Relaxed structures: SiGe

One point defect at a time was put into SiGe: Si vacancy; Ge vacancy; Si-on-Ge antisite. The perfect cell has 32 atoms. Its lattice was held, and the atoms relaxed.

A neutral Si vacancy in SiGe (Pmma), 32-atom cell, relaxed in PBEsol (GPAW):
{"group": "Fmm2", "cell": {"a": 15.71, "b": 15.746, "c": 11.096}, "sites": [["Ge", "8c", 0, 0.1105, 0.3477], ["Ge", "8c", 0, 0.1247, 0.8762], ["Ge", "16e", 0.1205, 0.1233, 0.4957], ["Ge", "16e", 0.1236, 0.1226, 0.0107], ["Ge", "16e", 0.2493, 0.1241, 0.8745], ["Si", "4a", 0, 0, 0.7477], ["Si", "8b", 0.25, 0.25, 0.2472], ["Si", "8c", 0, 0.2494, 0.2489], ["Si", "8d", 0.1205, 0, 0.1446], ["Si", "8d", 0.1236, 0, 0.6244], ["Si", "8d", 0.2481, 0, 0.748], ["Si", "16e", 0.1235, 0.2482, 0.6269]]}
